Li4SnO4 (I4/m)

This crystal was built from Li4NbO4 (I4/m) by replacing Nb by Sn.

How was it computed?
We optimised the atoms and lattice with plane-wave PBEsol in VASP, keeping the symmetry. For comparison we relaxed it with the machine-learned potential PET-OMAD-S.

Computing times, on virtual CPUs of a shared server
Method | k-points | One run
PBEsol (VASP) | 10×10×10 | 5.4 min on 1 CPU
PET-OMAD-S | n/a | under 1 s on 1 CPU
One run is the wall time to compute the 9-atom cell from scratch, at fixed geometry with those k-points, plus any analysis of its bands, orbitals and charges, which differs between methods.

What does the calculation predict?
Band gap (eV): PBEsol gives 1.54
Formation energy (eV/atom): PBEsol gives −1.787
Volume per atom (Å³): PBEsol gives 11.09, PET-OMAD-S gives 11.12
Bulk modulus (GPa): PET-OMAD-S gives 62
Harmonic-mean electron mass (m_e): PBEsol gives 0.566

In PBEsol the gap is indirect; the valence edge is mainly O p.

What is known of its stability?
At 0 K, PET-OMAD-S finds a vibration that is very soft or unstable.

Where are the atoms?
The crystal is tetragonal (I4/m). Its primitive cell in JSON:
{"lattice_angstrom": [[-3.824, 3.824, -1.7057], [3.824, -3.824, -1.7057], [-3.824, -3.824, 1.7057]], "species": ["Li", "Li", "Li", "Li", "O", "O", "O", "O", "Sn"], "fractional": [[0.6621, 0.1596, 0.8217], [0.1596, 0.3379, 0.4975], [0.8404, 0.6621, 0.5025], [0.3379, 0.8404, 0.1783], [0.2483, 0.0812, 0.3295], [0.0812, 0.7517, 0.8329], [0.9188, 0.2483, 0.1671], [0.7517, 0.9188, 0.6705], [0.0, 0.0, 0.0]]}

Li has 4 O at 1.95 to 2.08 Å; Sn has 4 O at 2.00 Å.